Relaxed structures: WMoN2

The Mo and W atoms of WMoN2 were arranged in different patterns on the sites that they share. All patterns used one cell of 16 atoms with 8 of these sites, and the atoms and the lattice relaxed.

WMoN2 (P3m1), P3m1 order with 12% unlike pairs, relaxed in PBEsol (Quantum ESPRESSO):
{"group": "P3m1", "cell": {"a": 2.833, "c": 11.395}, "sites": [["Mo", "1a", 0, 0, 0.7516], ["Mo", "1a", 0, 0, 0.9978], ["N", "1b", "1/3", "2/3", 0.13], ["N", "1b", "1/3", "2/3", 0.3692], ["N", "1c", "2/3", "1/3", 0.629], ["N", "1c", "2/3", "1/3", 0.8719], ["W", "1a", 0, 0, 0.2486], ["W", "1a", 0, 0, 0.5019]]}

WMoN2 (P-3m1), relaxed in PBEsol (Quantum ESPRESSO):
{"group": "P-3m1", "cell": {"a": 2.833, "c": 22.787}, "sites": [["Mo", "1a", 0, 0, 0], ["Mo", "1b", 0, 0, 0.5], ["Mo", "2c", 0, 0, 0.1237], ["N", "2d", "1/3", "2/3", 0.315], ["N", "2d", "1/3", "2/3", 0.435], ["N", "2d", "1/3", "2/3", 0.8149], ["N", "2d", "1/3", "2/3", 0.9361], ["W", "2c", 0, 0, 0.2485], ["W", "2c", 0, 0, 0.3752]]}

WMoN2 (P3m1), P3m1 order with 6% unlike pairs, relaxed in PBEsol (Quantum ESPRESSO):
{"group": "P3m1", "cell": {"a": 2.833, "c": 22.783}, "sites": [["Mo", "1a", 0, 0, 0.0023], ["Mo", "1a", 0, 0, 0.1255], ["Mo", "1a", 0, 0, 0.2493], ["Mo", "1a", 0, 0, 0.373], ["N", "1b", "1/3", "2/3", 0.3132], ["N", "1b", "1/3", "2/3", 0.4344], ["N", "1b", "1/3", "2/3", 0.8162], ["N", "1b", "1/3", "2/3", 0.9361], ["N", "1c", "2/3", "1/3", 0.0652], ["N", "1c", "2/3", "1/3", 0.1854], ["N", "1c", "2/3", "1/3", 0.5643], ["N", "1c", "2/3", "1/3", 0.6852], ["W", "1a", 0, 0, 0.4978], ["W", "1a", 0, 0, 0.6245], ["W", "1a", 0, 0, 0.7507], ["W", "1a", 0, 0, 0.8769]]}
